Relaxed structures: AlVC2

Films of AlVC2 with (11-20) faces were cut to different thicknesses. Each has the bulk's composition, and bare surfaces. Indices refer to the conventional cell of the ordered crystal (P3m1). The in-plane lattice was held at the bulk's, and all atoms relaxed.

AlVC2 (P3m1), relaxed in PBE (VASP):
{"group": "P3m1", "cell": {"a": 3.379, "c": 9.224}, "sites": [["Al", "1a", 0, 0, 0.9463], ["Al", "1b", "1/3", "2/3", 0.1988], ["C", "1a", 0, 0, 0.7184], ["C", "1b", "1/3", "2/3", 0.4914], ["C", "1b", "1/3", "2/3", 0.9655], ["C", "1c", "2/3", "1/3", 0.2504], ["V", "1b", "1/3", "2/3", 0.7311], ["V", "1c", "2/3", "1/3", 0.4502]]}

The (11-20) surface of AlVC2 (P3m1), 5.1 Å film, relaxed in PBE (VASP):
24
Lattice="9.224 0 0 0 5.8532 0 0 0 16.3832" pbc="T T F"
C 2.688 3.416 6.323
V 4.847 4.311 6.413
C 6.539 4.999 6.429
C 0.553 1.256 6.488
V 2.465 1.576 6.655
Al 7.84 0.624 6.76
Al 0.66 3.251 6.764
C 3.957 0.233 6.94
Al 0.903 0.167 8.192
C 3.084 0.237 8.192
V 5.117 1.391 8.192
C 7.039 1.745 8.192
C 4.836 3.49 8.192
Al 6.99 3.803 8.192
V 2.957 4.02 8.192
C 9.08 4.351 8.192
C 3.957 0.233 9.443
Al 7.84 0.624 9.623
Al 0.66 3.251 9.62
V 2.465 1.576 9.728
C 0.553 1.256 9.896
V 4.847 4.311 9.97
C 6.539 4.999 9.954
C 2.688 3.416 10.061

The (11-20) surface of AlVC2 (P3m1), 6.8 Å film, relaxed in PBE (VASP):
32
Lattice="9.224 0 0 0 5.8532 0 0 0 18.0748" pbc="T T F"
C 0.409 0.99 6.327
C 4.461 0.679 6.527
V 2.533 1.089 6.496
C 6.768 4.895 6.516
Al 7.655 0.767 6.609
V 5.003 4.749 6.582
Al 0.646 2.843 6.836
C 2.712 2.896 6.796
C 6.851 1.92 8.012
V 4.983 1.959 8.008
Al 0.541 0.092 8.165
C 2.582 0.142 8.155
Al 7.272 3.918 8.232
C 0.164 4.032 8.24
V 2.621 4.027 8.298
C 4.718 4.024 8.381
C 4.718 1.098 9.693
Al 7.272 0.992 9.843
C 0.164 1.106 9.835
V 2.621 1.1 9.777
Al 0.541 3.018 9.91
C 2.582 3.068 9.92
C 6.851 4.847 10.063
V 4.983 4.885 10.067
Al 0.646 5.77 11.239
C 2.712 5.823 11.279
V 5.003 1.822 11.493
C 4.461 3.605 11.548
Al 7.655 3.694 11.465
C 6.768 1.968 11.559
V 2.533 4.015 11.579
C 0.409 3.917 11.748

The (11-20) surface of AlVC2 (P3m1), 8.5 Å film, relaxed in PBE (VASP):
40
Lattice="9.224 0 0 0 5.8532 0 0 0 19.7664" pbc="T T F"
C 0.43 0.951 6.367
C 6.76 4.87 6.413
V 4.987 4.705 6.51
Al 7.673 0.719 6.631
V 2.534 1.061 6.559
C 4.482 0.633 6.651
C 2.7 2.882 6.729
Al 0.658 2.825 6.788
V 5.014 1.918 8.108
C 6.873 1.883 8.051
Al 7.272 3.899 8.122
Al 0.543 0.07 8.212
C 0.147 4.018 8.17
V 2.654 4.018 8.245
C 2.577 0.136 8.268
C 4.718 3.957 8.279
Al 7.372 1.028 9.883
C 0.252 1.108 9.883
V 2.469 1.13 9.883
C 4.695 1.138 9.883
Al 0.422 3.079 9.883
C 2.519 3.087 9.883
C 6.918 4.896 9.883
V 5.11 4.999 9.883
C 2.577 0.136 11.498
V 2.654 4.018 11.522
C 4.718 3.957 11.488
Al 0.543 0.07 11.554
Al 7.272 3.899 11.644
C 0.147 4.018 11.597
V 5.014 1.918 11.658
C 6.873 1.883 11.716
Al 0.658 2.825 12.978
C 2.7 2.882 13.038
C 4.482 0.633 13.116
Al 7.673 0.719 13.136
V 2.534 1.061 13.208
V 4.987 4.705 13.256
C 0.43 0.951 13.399
C 6.76 4.87 13.353
